Monoclinic Pb4Zn2SeTe5 from first principles

The starting structure is that of PbTe (Fm-3m), with 1/6 of the Te replaced by Se and 1/3 of the Pb replaced by Zn in one ordered arrangement.

How was it computed?
PBE: plane-wave DFT (VASP), gave the structure
HSE06@PBE: hybrid DFT (GPAW), at the PBE geometry
PET-MAD-S 1.6: machine-learned potential, relaxed for itself

Computing times, on virtual CPUs of a shared server
Method | k-points | One run
PBE (VASP) | 3×5×2 | not given
GLLB-SC (GPAW) | 3×5×2 | 2.5 min on 2 CPUs
HSE06@PBE (GPAW) | 2×3×1 | 1.8 min on 4 CPUs
PET-MAD-S 1.6 | n/a | under 1 s on 1 CPU
One run is the wall time to compute the 12-atom cell from scratch, at fixed geometry with those k-points, plus any analysis of its bands, orbitals and charges, which differs between methods.

The HSE06@PBE k-mesh misses a band edge, which was reached by a step of 0.57 eV along the PBE bands. Spin-orbit coupling is left out of the properties listed below, though the crystal holds Pb and Te. In PBE, the conduction edge lies off the points of symmetry and was only roughly located, which at times puts the electron mass 10% or more off.

What does the calculation predict?
Property | Method and value
Band gap (eV) | PBE gives 0.58, HSE06@PBE gives 0.94
Formation energy (eV/atom) | PBE gives −0.358, PET-MAD-S 1.6 gives −0.469
Volume per atom (Å³) | PBE gives 34.58, PET-MAD-S 1.6 gives 33.61
Harmonic-mean electron mass (m_e) | PBE gives 0.391

In PBE the gap is indirect; the valence edge is mainly Te p. GLLB-SC in the program GPAW disagrees on the band gap, giving 1.25 eV.

What is known of its stability?
At 0 K, PET-MAD-S 1.6 finds almost no stiffness against one strain.

Where are the atoms?
The crystal is monoclinic (Pm). Its primitive cell in extended XYZ format, in Å:
12
Lattice="-1.8871 7.5418 0 0 0 -4.4603 -12.3342 -0.0005 0" pbc="T T T"
Zn -11.727 1.092 0
Zn -4.163 6.132 0
Se -9.261 5.043 0
Te -13.759 6.05 0
Te -12.017 2.456 -2.23
Te -5.3 7.194 -2.23
Te -8.252 1.115 -2.23
Te -4.987 3.541 0
Pb -11.453 5.581 -2.23
Pb -6.308 0.233 0
Pb -2.951 2.708 -2.23
Pb -7.483 4.103 -2.23